Relaxed structures: MgCdSe2

The crystal structure of MgCdSe2 was changed from P-6m2 to P3m1 or R-3m. The composition was held, and the atoms and the lattice relaxed within each structure's symmetry.

MgCdSe2 (P-6m2), unstable to distortion according to a learned potential, relaxed in r2SCAN (VASP):
{"group": "P-6m2", "cell": {"a": 4.561, "c": 5.823}, "sites": [["Cd", "1d", "1/3", "2/3", 0.5], ["Mg", "1a", 0, 0, 0], ["Se", "1b", 0, 0, 0.5], ["Se", "1c", "1/3", "2/3", 0]]}

MgCdSe2 (P-6m2), unstable to distortion according to a learned potential, relaxed in PBEsol+D3(BJ) (GPAW):
{"group": "P-6m2", "cell": {"a": 4.496, "c": 5.668}, "sites": [["Cd", "1d", "1/3", "2/3", 0.5], ["Mg", "1a", 0, 0, 0], ["Se", "1b", 0, 0, 0.5], ["Se", "1c", "1/3", "2/3", 0]]}

MgCdSe2 (P-6m2), unstable to distortion according to a learned potential, relaxed in LDA (CP2K):
{"group": "P-6m2", "cell": {"a": 4.525, "c": 5.743}, "sites": [["Cd", "1d", "1/3", "2/3", 0.5], ["Mg", "1a", 0, 0, 0], ["Se", "1b", 0, 0, 0.5], ["Se", "1c", "1/3", "2/3", 0]]}

MgCdSe2 (P3m1), relaxed in PBEsol+D3(BJ) (GPAW):
{"group": "P3m1", "cell": {"a": 4.214, "c": 6.819}, "sites": [["Cd", "1c", "2/3", "1/3", 0.0077], ["Mg", "1b", "1/3", "2/3", 0.5004], ["Se", "1b", "1/3", "2/3", 0.8744], ["Se", "1c", "2/3", "1/3", 0.3895]]}

MgCdSe2 (P3m1), relaxed in LDA (CP2K):
{"group": "P3m1", "cell": {"a": 4.244, "c": 6.865}, "sites": [["Cd", "1c", "2/3", "1/3", 0.0067], ["Mg", "1b", "1/3", "2/3", 0.5008], ["Se", "1b", "1/3", "2/3", 0.8761], ["Se", "1c", "2/3", "1/3", 0.3884]]}

MgCdSe2 (R-3m), relaxed in r2SCAN (VASP):
{"group": "R-3m", "cell": {"a": 3.95, "c": 19.353}, "sites": [["Cd", "3b", 0, 0, 0.5], ["Mg", "3a", 0, 0, 0], ["Se", "6c", 0, 0, 0.2536]]}

MgCdSe2 (R-3m), relaxed in PBEsol+D3(BJ) (GPAW):
{"group": "R-3m", "cell": {"a": 3.873, "c": 18.921}, "sites": [["Cd", "3b", 0, 0, 0.5], ["Mg", "3a", 0, 0, 0], ["Se", "6c", 0, 0, 0.2529]]}

MgCdSe2 (R-3m), relaxed in LDA (CP2K):
{"group": "R-3m", "cell": {"a": 3.918, "c": 19.096}, "sites": [["Cd", "3b", 0, 0, 0.5], ["Mg", "3a", 0, 0, 0], ["Se", "6c", 0, 0, 0.2523]]}
